Relaxed structures: HgZnTe2

In HgZnTe2, every Te atom was replaced by O, S or Se. Each began in the structure of HgZnTe2, and the atoms and the lattice relaxed within its symmetry.

HgZnTe2 (P3m1), relaxed in vdW-DF-cx (SIESTA):
{"group": "P3m1", "cell": {"a": 4.519, "c": 22.246}, "sites": [["Hg", "1a", 0, 0, 0.2476], ["Hg", "1b", "1/3", "2/3", 0.4246], ["Hg", "1c", "2/3", "1/3", 0.6018], ["Te", "1a", 0, 0, 0.3751], ["Te", "1a", 0, 0, 0.8865], ["Te", "1b", "1/3", "2/3", 0.0432], ["Te", "1b", "1/3", "2/3", 0.5519], ["Te", "1c", "2/3", "1/3", 0.1993], ["Te", "1c", "2/3", "1/3", 0.7293], ["Zn", "1a", 0, 0, 0.7661], ["Zn", "1b", "1/3", "2/3", 0.9227], ["Zn", "1c", "2/3", "1/3", 0.0786]]}

HgZnO2 (P3m1), unstable to distortion according to a learned potential, relaxed in PBE (GPAW):
{"group": "P3m1", "cell": {"a": 3.397, "c": 17.951}, "sites": [["Hg", "1a", 0, 0, 0.2432], ["Hg", "1b", "1/3", "2/3", 0.4309], ["Hg", "1c", "2/3", "1/3", 0.6185], ["O", "1a", 0, 0, 0.3651], ["O", "1a", 0, 0, 0.8885], ["O", "1b", "1/3", "2/3", 0.0337], ["O", "1b", "1/3", "2/3", 0.5531], ["O", "1c", "2/3", "1/3", 0.1776], ["O", "1c", "2/3", "1/3", 0.7444], ["Zn", "1a", 0, 0, 0.7784], ["Zn", "1b", "1/3", "2/3", 0.924], ["Zn", "1c", "2/3", "1/3", 0.0693]]}

HgZnS2 (P3m1), relaxed in PBE (GPAW):
{"group": "P3m1", "cell": {"a": 4.026, "c": 20.058}, "sites": [["Hg", "1a", 0, 0, 0.2453], ["Hg", "1b", "1/3", "2/3", 0.4259], ["Hg", "1c", "2/3", "1/3", 0.6069], ["S", "1a", 0, 0, 0.3722], ["S", "1a", 0, 0, 0.8874], ["S", "1b", "1/3", "2/3", 0.0403], ["S", "1b", "1/3", "2/3", 0.553], ["S", "1c", "2/3", "1/3", 0.1922], ["S", "1c", "2/3", "1/3", 0.7348], ["Zn", "1a", 0, 0, 0.7701], ["Zn", "1b", "1/3", "2/3", 0.9231], ["Zn", "1c", "2/3", "1/3", 0.0756]]}

HgZnSe2 (P3m1), relaxed in PBE (GPAW):
{"group": "P3m1", "cell": {"a": 4.228, "c": 20.978}, "sites": [["Hg", "1a", 0, 0, 0.2459], ["Hg", "1b", "1/3", "2/3", 0.4254], ["Hg", "1c", "2/3", "1/3", 0.6053], ["Se", "1a", 0, 0, 0.3732], ["Se", "1a", 0, 0, 0.8871], ["Se", "1b", "1/3", "2/3", 0.0412], ["Se", "1b", "1/3", "2/3", 0.5527], ["Se", "1c", "2/3", "1/3", 0.1943], ["Se", "1c", "2/3", "1/3", 0.7333], ["Zn", "1a", 0, 0, 0.7688], ["Zn", "1b", "1/3", "2/3", 0.923], ["Zn", "1c", "2/3", "1/3", 0.0764]]}

HgZnSe2 (P3m1), relaxed in vdW-DF-cx (SIESTA):
{"group": "P3m1", "cell": {"a": 4.204, "c": 20.976}, "sites": [["Hg", "1a", 0, 0, 0.2458], ["Hg", "1b", "1/3", "2/3", 0.4259], ["Hg", "1c", "2/3", "1/3", 0.6061], ["Se", "1a", 0, 0, 0.3729], ["Se", "1a", 0, 0, 0.8873], ["Se", "1b", "1/3", "2/3", 0.041], ["Se", "1b", "1/3", "2/3", 0.5528], ["Se", "1c", "2/3", "1/3", 0.1942], ["Se", "1c", "2/3", "1/3", 0.7332], ["Zn", "1a", 0, 0, 0.769], ["Zn", "1b", "1/3", "2/3", 0.9226], ["Zn", "1c", "2/3", "1/3", 0.0757]]}
